Relaxed structures: ScIn2AlN4

In ScIn2AlN4, one Al atom in 4 was replaced by Si, Zn or Hg. All runs used one cell of 32 atoms, in which the atoms and the lattice relaxed.

Si substituting for Al in ScIn2AlN4 (R3m), 1 in 4, relaxed in r2SCAN:
{"group": "R3m", "cell": {"a": 6.314, "c": 31.183}, "sites": [["Al", "9b", 0.0028, 0.5014, 0.7513], ["In", "3a", 0, 0, 0.0021], ["In", "3a", 0, 0, 0.2481], ["In", "9b", 0.0004, 0.5002, 0.2482], ["In", "9b", 0.1667, 0.3334, 0.3368], ["N", "3a", 0, 0, 0.1201], ["N", "3a", 0, 0, 0.3837], ["N", "3a", 0, 0, 0.6259], ["N", "3a", 0, 0, 0.8712], ["N", "9b", 0.0141, 0.507, 0.3842], ["N", "9b", 0.1674, 0.3348, 0.9596], ["N", "9b", 0.1676, 0.3351, 0.2035], ["N", "9b", 0.1733, 0.3466, 0.453], ["Sc", "3a", 0, 0, 0.4964], ["Sc", "9b", 0.1671, 0.3342, 0.8301], ["Si", "3a", 0, 0, 0.7529]]}

Si substituting for Al in ScIn2AlN4 (R3m), 1 in 4, relaxed in PBEsol:
{"group": "R3m", "cell": {"a": 6.303, "c": 31.089}, "sites": [["Al", "9b", 0.0025, 0.5012, 0.2515], ["In", "3a", 0, 0, 0.5021], ["In", "3a", 0, 0, 0.7478], ["In", "9b", 0, 0.5, 0.5035], ["In", "9b", 0.0004, 0.5002, 0.7479], ["N", "3a", 0, 0, 0.1256], ["N", "3a", 0, 0, 0.3707], ["N", "3a", 0, 0, 0.6205], ["N", "3a", 0, 0, 0.884], ["N", "9b", 0.0163, 0.5082, 0.8847], ["N", "9b", 0.1676, 0.3352, 0.4594], ["N", "9b", 0.1676, 0.3353, 0.7029], ["N", "9b", 0.1731, 0.3462, 0.9535], ["Sc", "3a", 0, 0, 0.9962], ["Sc", "9b", 0.1671, 0.3342, 0.33], ["Si", "3a", 0, 0, 0.2529]]}

Zn substituting for Al in ScIn2AlN4 (R3m), 1 in 4, spin-polarized, relaxed in r2SCAN:
{"group": "R3m", "cell": {"a": 6.367, "c": 30.978}, "sites": [["Al", "9b", 0.0016, 0.5008, 0.7483], ["In", "3a", 0, 0, 0.252], ["In", "3a", 0, 0, 0.4979], ["In", "9b", 0.001, 0.5005, 0.4961], ["In", "9b", 0.1667, 0.3334, 0.5854], ["N", "3a", 0, 0, 0.118], ["N", "3a", 0, 0, 0.378], ["N", "3a", 0, 0, 0.63], ["N", "3a", 0, 0, 0.8733], ["N", "9b", 0.0007, 0.5004, 0.8743], ["N", "9b", 0.0159, 0.508, 0.1183], ["N", "9b", 0.1673, 0.3346, 0.9623], ["N", "9b", 0.1732, 0.3464, 0.7114], ["Sc", "3a", 0, 0, 0.0027], ["Sc", "9b", 0.1671, 0.3343, 0.3378], ["Zn", "3a", 0, 0, 0.7467]]}

Zn substituting for Al in ScIn2AlN4 (R3m), 1 in 4, spin-polarized, relaxed in PBEsol:
{"group": "R3m", "cell": {"a": 6.352, "c": 30.874}, "sites": [["Al", "9b", 0.0013, 0.5006, 0.7482], ["In", "3a", 0, 0, 0.2522], ["In", "3a", 0, 0, 0.4977], ["In", "9b", 0, 0.5, 0.2523], ["In", "9b", 0.0015, 0.5007, 0.4959], ["N", "3a", 0, 0, 0.1176], ["N", "3a", 0, 0, 0.3778], ["N", "3a", 0, 0, 0.6304], ["N", "3a", 0, 0, 0.8735], ["N", "9b", 0.001, 0.5005, 0.8744], ["N", "9b", 0.0152, 0.5076, 0.118], ["N", "9b", 0.1674, 0.3348, 0.9628], ["N", "9b", 0.1731, 0.3462, 0.711], ["Sc", "3a", 0, 0, 0.0027], ["Sc", "9b", 0.1673, 0.3346, 0.3379], ["Zn", "3a", 0, 0, 0.7464]]}

Hg substituting for Al in ScIn2AlN4 (R3m), 1 in 4, spin-polarized, relaxed in r2SCAN:
{"group": "R3m", "cell": {"a": 6.424, "c": 31.12}, "sites": [["Al", "9b", 0.0029, 0.5015, 0.2483], ["Hg", "3a", 0, 0, 0.2468], ["In", "3a", 0, 0, 0.7518], ["In", "3a", 0, 0, 0.9993], ["In", "9b", 0.0002, 0.5001, 0.752], ["In", "9b", 0.1671, 0.3342, 0.3302], ["N", "3a", 0, 0, 0.1304], ["N", "3a", 0, 0, 0.3728], ["N", "3a", 0, 0, 0.6188], ["N", "3a", 0, 0, 0.8771], ["N", "9b", 0.0009, 0.5004, 0.3749], ["N", "9b", 0.0278, 0.5139, 0.6194], ["N", "9b", 0.1679, 0.3357, 0.4618], ["N", "9b", 0.1804, 0.3607, 0.2103], ["Sc", "3a", 0, 0, 0.5013], ["Sc", "9b", 0.0015, 0.5008, 0.5036]]}

Hg substituting for Al in ScIn2AlN4 (R3m), 1 in 4, spin-polarized, relaxed in PBEsol:
{"group": "R3m", "cell": {"a": 6.408, "c": 31.009}, "sites": [["Al", "9b", 0.0027, 0.5014, 0.7482], ["Hg", "3a", 0, 0, 0.7463], ["In", "3a", 0, 0, 0.252], ["In", "3a", 0, 0, 0.4993], ["In", "9b", 0.0003, 0.5001, 0.2522], ["In", "9b", 0.1669, 0.3339, 0.8301], ["N", "3a", 0, 0, 0.1184], ["N", "3a", 0, 0, 0.3769], ["N", "3a", 0, 0, 0.6309], ["N", "3a", 0, 0, 0.873], ["N", "9b", 0.001, 0.5005, 0.8751], ["N", "9b", 0.0273, 0.5137, 0.1191], ["N", "9b", 0.168, 0.3359, 0.9623], ["N", "9b", 0.1802, 0.3604, 0.7099], ["Sc", "3a", 0, 0, 0.0011], ["Sc", "9b", 0.0012, 0.5006, 0.0037]]}
